Crystal record: CrAuZn2 (P4/mmm)

CrAuZn2 was built from MnAuZn2 (P4/mmm; itself made from MnZn by substitution) by replacing Mn by Cr.

How was it computed?
We optimised the atoms and lattice with plane-wave PBEsol in VASP, keeping the symmetry. We then ran r2SCAN+rVV10 (VASP) on the result. For comparison we relaxed it with the machine-learned potential PET-OMat-S.

Computing times, on virtual CPUs of a shared server
Method | k-points | One run
PBEsol (VASP) | 13×13×5 | 2.2 min on 1 CPU
r2SCAN+rVV10 (VASP) | 13×13×5 | 3.5 min on 4 CPUs
PET-OMat-S | n/a | under 1 s on 1 CPU
One run is the wall time to compute the 4-atom cell from scratch, at fixed geometry with those k-points, plus any analysis of its bands, orbitals and charges, which differs between methods.

The cell's proportions changed by 46% as it relaxed. The density of states is a broadened average over interpolated bands, and can be 20% or more from the value at the Fermi level itself. The Fermi velocity is from interpolated bands, which at times puts it 10 to 20% too low. Bulk CrAuZn2 was computed with parallel spins. At its relaxed geometry under PBEsol, the lower of two antiparallel starts ends about 165 meV per magnetic atom lower, so the moment, gap and stability given are not the ground state's.

Where are the atoms?
{"space_group": "P4/mmm (No. 123)", "abc_angstrom": [3.194, 3.194, 5.729], "angles": [90, 90, 90], "sites": [["Cr", "1a", 0, 0, 0], ["Zn", "2h", 0.5, 0.5, 0.2416], ["Au", "1b", 0, 0, 0.5]]}

What does the calculation predict?
Property | PBEsol | PET-OMat-S | r2SCAN+rVV10
Formation energy (eV/atom) | 0.076 | 0.028 | n/a
Spin moment per atom (μB) | 0.84 | n/a | 0.93
Volume per atom (Å³) | 14.61 | 15.37 | n/a
Density of states at E_F (states/eV per atom) | 0.46 | n/a | 0.31
Mean Fermi velocity (10⁵ m/s) | 4.1 | n/a | 6.1

It has no band gap in PBEsol, and the states at the Fermi level are mainly Cr d.

What is known of its stability?
At 0 K, PET-OMat-S finds almost no stiffness against one strain. In PBEsol it is unstable against its elements.